Monoclinic Cd5Zn3Se8 from first principles

This crystal was modelled from Cd5Hg3Te8 (Cm; itself made from CdTe by substitution) by replacing Hg by Zn, then replacing Te by Se.

Method
The geometry is from PBE (VASP, 450 eV cutoff) under symmetry constraints. Single-point runs followed with the hybrid HSE06@PBE (GPAW). Values from the machine-learned potential MACE-MPA-0+D3(BJ) follow a separate relaxation.

Computing times, on virtual CPUs of a shared server
Method | k-points | One run
PBE (VASP) | 6×4×6 | not given
LAK (VASP) | 6×4×6 | not given
HSE06@PBE (GPAW) | 4×2×4 | 28 min on 8 CPUs
MACE-MPA-0+D3(BJ) | n/a | under 1 s on 1 CPU
One run is the wall time to compute the 16-atom cell from scratch, at fixed geometry with those k-points, plus any analysis of its bands, orbitals and charges, which differs between methods.

Structure
The crystal is monoclinic, Cm (No. 8), with a = 27.955 Å, b = 4.247 Å, c = 7.399 Å, β = 95.3°. Its sites are Cd 2a (0.5050, 0, 0.496), 2a (0.6226, 0, 0.880), 2a (0.8777, 0, 0.624), 2a (0.2471, 0, 0.742), 2a (0.3737, 0, 0.127); Se 2a (0.0891, 0, 0.049), 2a (0.6011, 0, 0.517), 2a (0.7184, 0, 0.923), 2a (0.8375, 0, 0.284), 2a (0.9736, 0, 0.673), 2a (0.2169, 0, 0.387), 2a (0.3428, 0, 0.779), 2a (0.4703, 0, 0.145); Zn 2a (0.9995, 0, 0.005), 2a (0.7477, 0, 0.250), 2a (0.1270, 0, 0.369).

Stability
At 0 K, MACE-MPA-0+D3(BJ) finds no imaginary vibration in a supercell of 32 atoms.

Properties
Method | Band gap (eV) | Formation energy (eV/atom) | Volume per atom (Å³) | Bulk modulus (GPa)
PBE | 0.59 | −0.640 | 27.33 | n/a
HSE06@PBE | 1.40 | n/a | n/a | n/a
MACE-MPA-0+D3(BJ) | n/a | −0.608 | 26.42 | 51

In PBE the gap is direct; the valence edge is mainly Se p; the conduction edge is mainly Se s, Cd s and Zn s.